FeNi5 (Cmmm)

FeNi5 was modelled from MnNi5 (Cmmm) by replacing Mn by Fe.

The geometry is from PBEsol (VASP, 500 eV cutoff) under symmetry constraints. Values from the machine-learned potential SevenNet-l3i5 follow a separate relaxation.

Computing times, on virtual CPUs of a shared Intel Xeon server
Method | k-points | One run
PBEsol (VASP) | 12×12×11 | not given
SevenNet-l3i5 | n/a | under 1 s on 1 CPU
PBEsol+DMFT (w2dynamics) | 12×12×12 | 12 min on 16 CPUs
One run is the wall time to compute the 6-atom cell from scratch, at fixed geometry with those k-points, plus any analysis of its bands, orbitals and charges, which differs between methods. DMFT's k-points and times are for primitive cells, which can have fewer atoms, and one run covers its bands and all the iterations of its loop.

The density of states is a broadened average over interpolated bands, and can be 20% or more from the value at the Fermi level itself. Bulk FeNi5 was computed with parallel spins. At its relaxed geometry under PBEsol, one antiparallel start ends about 55 meV per magnetic atom higher, and no other order was tried.

The crystal is orthorhombic, Cmmm (No. 65), with a = 3.479 Å, b = 10.393 Å, c = 3.490 Å. Its sites are Fe 2a (0, 0, 0); Ni 2c (0, 1/2, 1/2), 4i (0, 0.3353, 0), 4j (0, 0.1671, 1/2).

Property | PBEsol | SevenNet-l3i5
Formation energy (eV/atom) | −0.056 | −0.063
Spin moment per atom (μB) | 0.96 | n/a
Volume per atom (Å³) | 10.52 | 10.92
Bulk modulus (GPa) | n/a | 195
Density of states at E_F (states/eV per atom) | 0.97 | n/a

It has no band gap in PBEsol, and the states at the Fermi level are mainly Ni d. Dynamical mean-field theory (PBEsol+DMFT in w2dynamics; U = 6.6 eV and J = 0.82 eV on Fe d; U = 8.5 eV and J = 0.93 eV on Ni d) describes the paramagnet at 600 K. Such results depend on U and J. The paramagnet is a bad metal, in which d electrons of Fe scatter too strongly to form quasiparticles, so it has no mass enhancement. It has unscreened d moments of up to 2.5 μB.

At 0 K, SevenNet-l3i5 finds no imaginary vibration in a supercell of 48 atoms.